Ga3Al3Sb4As2 (Pmm2)

Ga3Al3Sb4As2 was modelled from Ga3Al3P4As2 (Pmm2; itself made from GaAlP2 by substitution) by replacing P by Sb.

How was it computed?
Structure relaxed by r2SCAN in the program VASP. Also run on that structure: the hybrid HSE06@PBE (GPAW). Relaxed separately: PBEsol (Quantum ESPRESSO).

Computing times, on virtual CPUs of a shared Intel Xeon server
Method | k-points | One run
r2SCAN (VASP) | 6×6×2 | not given
PBEsol (Quantum ESPRESSO) | 6×6×2 | not given
MS2 (GPAW) | 6×6×2 | 7.1 min on 8 CPUs
HSE06@PBE (GPAW) | 4×4×1 | 1.7 min on 4 CPUs
One run is the wall time to compute the 12-atom cell from scratch, at fixed geometry with those k-points, plus any analysis of its bands, orbitals and charges, which differs between methods.

Where are the atoms?
data_Ga3Al3Sb4As2
_symmetry_space_group_name_H-M 'Pmm2'
_symmetry_Int_Tables_number 25
_cell_length_a 4.246
_cell_length_b 4.251
_cell_length_c 17.96
_cell_angle_alpha 90
_cell_angle_beta 90
_cell_angle_gamma 90
loop_
_atom_site_label
_atom_site_fract_x
_atom_site_fract_y
_atom_site_fract_z
Al1 0.5 0.5 0.1626
Al2 0.5 0.5 0.4876
Al3 0.5 0.5 0.8372
Sb1 0.5 0 0.2504
Sb2 0.5 0 0.5754
Sb3 0 0.5 0.7491
Sb4 0.5 0 0.9251
Ga1 0 0 0.0121
Ga2 0 0 0.3371
Ga3 0 0 0.6621
As1 0 0.5 0.0881
As2 0 0.5 0.4132

What is known of its stability?
At 0 K, the machine-learned potential PET-OMat-S finds no imaginary vibration in a supercell of 48 atoms.

What does the calculation predict?
Band gap (eV): r2SCAN gives 0.44, HSE06@PBE gives 0.72, PBEsol gives 0.14
Formation energy (eV/atom): r2SCAN gives −0.307, PBEsol gives −0.174
Volume per atom (Å³): r2SCAN gives 27.01, PBEsol gives 26.76
Harmonic-mean electron mass (m_e): r2SCAN gives 0.132

In r2SCAN the gap is indirect; the valence edge is mainly Sb p. Local-orbital BLYP in the program SIESTA disagrees on the volume per atom, giving 29.87 Å³.